Crystal record: Ru2Co4Ni (R3m)

Ru2Co4Ni was built from Ru2Co4Cu (R3m; itself made from Co by substitution) by replacing Cu by Ni.

Method
VASP relaxed the cell in PBEsol, with PBE PAW potentials (Co, Ni, Ru_pv), a 500 eV cutoff, Gaussian smearing of 0.1 eV. That geometry also served for r2SCAN (VASP). A copy was also relaxed with the machine-learned potential MACE-MPA-0.

Computing times, on virtual CPUs of a shared Intel Xeon server
Method | k-points | One run
PBEsol (VASP) | 15×15×15 | 6.1 min on 16 CPUs
r2SCAN (VASP) | 15×15×15 | 17 min on 16 CPUs
MACE-MPA-0 | n/a | under 1 s on 1 CPU
One run is the wall time to compute the 7-atom cell from scratch, at fixed geometry with those k-points, plus any analysis of its bands, orbitals and charges, which differs between methods.

The density of states is a broadened average over interpolated bands, and can be 20% or more from the value at the Fermi level itself. The spins were started parallel, and another order may lie lower.

Properties
Property | PBEsol | MACE-MPA-0 | r2SCAN
Formation energy (eV/atom) | 0.163 | 0.156 | n/a
Spin moment per atom (μB) | 0.86 | n/a | 1.29
Volume per atom (Å³) | 11.38 | 12.03 | n/a
Bulk modulus (GPa) | n/a | 223 | n/a
Density of states at E_F (states/eV per atom) | 1.38 | n/a | 1.02

It has no band gap in PBEsol, and the states at the Fermi level are mainly Co d and Ru d.

Stability
At 0 K, MACE-MPA-0 finds no imaginary vibration at the zone centre. In PBEsol it is unstable against its elements.

Structure
data_Ru2Co4Ni
_symmetry_space_group_name_H-M 'R3m'
_symmetry_Int_Tables_number 160
_cell_length_a 2.545
_cell_length_b 2.545
_cell_length_c 42.614
_cell_angle_alpha 90
_cell_angle_beta 90
_cell_angle_gamma 120
loop_
_atom_site_label
_atom_site_fract_x
_atom_site_fract_y
_atom_site_fract_z
Co1 0 0 0.998
Co2 0 0 0.4295
Co3 0 0 0.1419
Co4 0 0 0.2863
Ni1 0 0 0.5731
Ru1 0 0 0.7141
Ru2 0 0 0.857